Crystal record: Bi2Zn (I4/mmm)

This crystal was modelled from Bi2Pd (I4/mmm) by replacing Pd by Zn.

Our DFT code relaxed the cell in PBE+D3(BJ), with our DFT code's soft PAW datasets, plane waves to 420 eV, Gaussian smearing of 0.1 eV. A copy was also relaxed with r2SCAN+rVV10 (our DFT code) and LDA (VASP).

Computing times, on virtual CPUs of a shared Intel Xeon (Granite Rapids) server
Method | k-points | One run
PBE+D3(BJ) (our DFT code) | 10×10×10 | 37 s on 1 CPU
LDA (VASP) | 10×10×10 | not given
r2SCAN+rVV10 (our DFT code) | 10×10×10 | 53 s on 1 CPU
One run is the wall time to compute the 3-atom cell from scratch, at fixed geometry with those k-points, plus any analysis of its bands, orbitals and charges, which differs between methods.

The density of states is a broadened average over interpolated bands, and can be 20% or more from the value at the Fermi level itself. PBE+D3(BJ): This metal's shear constants change too much with the k-mesh or smearing to give. The Fermi velocity is from interpolated bands, which at times puts it 10 to 20% too low.

The crystal is tetragonal, I4/mmm (No. 139), with a = 3.539 Å, c = 12.248 Å. Its sites are Zn 2a (0, 0, 0); Bi 4e (0, 0, 0.3596).

Property | PBE+D3(BJ) | r2SCAN+rVV10 | LDA
Formation energy (eV/atom) | 0.138 | n/a | 0.170
Volume per atom (Å³) | 25.57 | 26.84 | 24.95
Density of states at E_F (states/eV per atom) | 0.56 | 0.43 | 0.56
Mean Fermi velocity (10⁵ m/s) | 10.1 | 11.6 | 9.9

It has no band gap in PBE+D3(BJ), and the states at the Fermi level are mainly Bi p.

At 0 K, PBE+D3(BJ) finds a vibration that is very soft or unstable, though r2SCAN+rVV10 finds no imaginary vibration at the zone centre. In PBE+D3(BJ) it is unstable against its elements.